Trigonal Zn6Te5O from first principles

This crystal was built from ZnS (P63mc) by replacing 83.3% of the S by Te in an ordered pattern, then replacing S by O.

r2SCAN: meta-GGA DFT (VASP), gave the structure
mBJ: DFT with a model potential (VASP), at the r2SCAN geometry
PBEsol: plane-wave DFT (VASP), relaxed for itself
MACE-MPA-0: machine-learned potential, relaxed for itself

Computing times, on virtual CPUs of a shared Intel Xeon server
Method | k-points | One run
r2SCAN (VASP) | 4×4×4 | 3.2 min on 6 CPUs
PBEsol (VASP) | 4×4×4 | 3.2 min on 1 CPU
mBJ (VASP) | 4×4×4 | 7.5 min on 1 CPU
MACE-MPA-0 | n/a | under 1 s on 1 CPU
One run is the wall time to compute the 12-atom cell from scratch, at fixed geometry with those k-points, plus any analysis of its bands, orbitals and charges, which differs between methods.

Spin-orbit coupling is left out of the properties listed below, though the crystal holds Te.

data_Zn6Te5O
_symmetry_space_group_name_H-M 'P31m'
_symmetry_Int_Tables_number 157
_cell_length_a 7.161
_cell_length_b 7.161
_cell_length_c 6.748
_cell_angle_alpha 90
_cell_angle_beta 90
_cell_angle_gamma 120
loop_
_atom_site_label
_atom_site_fract_x
_atom_site_fract_y
_atom_site_fract_z
Te1 0 0.6881 0.3731
Te2 0.3333 0.6667 0.8764
O1 0 0 0.88
Zn1 0 0.73 0.9799
Zn2 0.3333 0.6667 0.4877
Zn3 0 0 0.5826

At 0 K, MACE-MPA-0 finds no imaginary vibration in a supercell of 24 atoms.

Property | r2SCAN | mBJ | PBEsol | MACE-MPA-0
Band gap (eV) | 0.44 | 1.12 | 0.00 | n/a
Formation energy (eV/atom) | −0.652 | n/a | −0.499 | −0.606
Volume per atom (Å³) | 24.97 | n/a | 24.46 | 25.67
Bulk modulus (GPa) | n/a | n/a | n/a | 50
Harmonic-mean electron mass (m_e) | 0.110 | 0.185 | n/a | n/a
Harmonic-mean hole mass (m_e) | 0.25 | 0.36 | n/a | n/a

In r2SCAN the gap is direct; the valence edge is mainly Te p; the conduction edge is mainly Zn s and Te s.